Computed properties of CrFeSeTe (P3m1)

The starting structure is that of CrTe (P6_3/mmc), with half of the Cr replaced by Fe and half of the Te replaced by Se in one ordered arrangement.

We optimised the atoms and lattice with plane-wave PBEsol in GPAW, keeping the symmetry. For comparison we relaxed it with the machine-learned potential MACE-MPA-0.

Computing times, on virtual CPUs of a shared server
Method | k-points | One run
PBEsol (GPAW) | 11×11×7 | 2.1 min on 6 CPUs
MACE-MPA-0 | n/a | under 1 s on 1 CPU
One run is the wall time to compute the 4-atom cell from scratch, at fixed geometry with those k-points, plus any analysis of its bands, orbitals and charges, which differs between methods.

The density of states is a broadened average over interpolated bands, and can be 20% or more from the value at the Fermi level itself. The Fermi velocity is from interpolated bands, which at times puts it 10 to 20% too low. The spins were started parallel, and another order may lie lower.

Trigonal, P3m1 (No. 156), with a = 3.852 Å, c = 5.301 Å
Cr 1a (0, 0, 0.015)
Fe 1a (0, 0, 0.490)
Se 1c (2/3, 1/3, 0.271)
Te 1b (1/3, 2/3, 0.724)

Property | PBEsol | MACE-MPA-0
Formation energy (eV/atom) | n/a | −0.047
Spin moment per atom (μB) | 1.00 | n/a
Volume per atom (Å³) | 17.03 | 19.38
Bulk modulus (GPa) | n/a | 48
Density of states at E_F (states/eV per atom) | 0.52 | n/a
Mean Fermi velocity (10⁵ m/s) | 3.1 | n/a

It has no band gap in PBEsol, and the states at the Fermi level are mainly Fe d and Cr d.

At 0 K, MACE-MPA-0 finds no imaginary vibration in a supercell of 32 atoms.